Relaxed structures: Ni2TlS2

In Ni2TlS2, every Ni atom was replaced by V or Cu. Each began in the structure of Ni2TlS2, and the atoms and the lattice relaxed within its symmetry.

Ni2TlS2 (I4/mmm), relaxed in PBEsol (VASP):
{"group": "I4/mmm", "cell": {"a": 3.718, "c": 12.542}, "sites": [["Ni", "4d", 0, 0.5, 0.25], ["S", "4e", 0, 0, 0.3465], ["Tl", "2a", 0, 0, 0]]}

Ni2TlS2 (I4/mmm), relaxed in PBE (ABINIT):
{"group": "I4/mmm", "cell": {"a": 3.798, "c": 12.966}, "sites": [["Ni", "4d", 0, 0.5, 0.25], ["S", "4e", 0, 0, 0.3431], ["Tl", "2a", 0, 0, 0]]}

V2TlS2 (I4/mmm), relaxed in PBE (ABINIT):
{"group": "I4/mmm", "cell": {"a": 3.602, "c": 15.005}, "sites": [["S", "4e", 0, 0, 0.3545], ["Tl", "2a", 0, 0, 0], ["V", "4d", 0, 0.5, 0.25]]}

V2TlS2 (I4/mmm), held on the lattice of Ni2TlS2, relaxed in PBEsol (VASP):
{"group": "I4/mmm", "cell": {"a": 3.718, "c": 12.542}, "sites": [["S", "4e", 0, 0, 0.364], ["Tl", "2a", 0, 0, 0], ["V", "4d", 0, 0.5, 0.25]]}

V2TlS2 (I4/mmm), held on the lattice of Ni2TlS2, relaxed in PBE (ABINIT):
{"group": "I4/mmm", "cell": {"a": 3.798, "c": 12.967}, "sites": [["S", "4e", 0, 0, 0.3601], ["Tl", "2a", 0, 0, 0], ["V", "4d", 0, 0.5, 0.25]]}
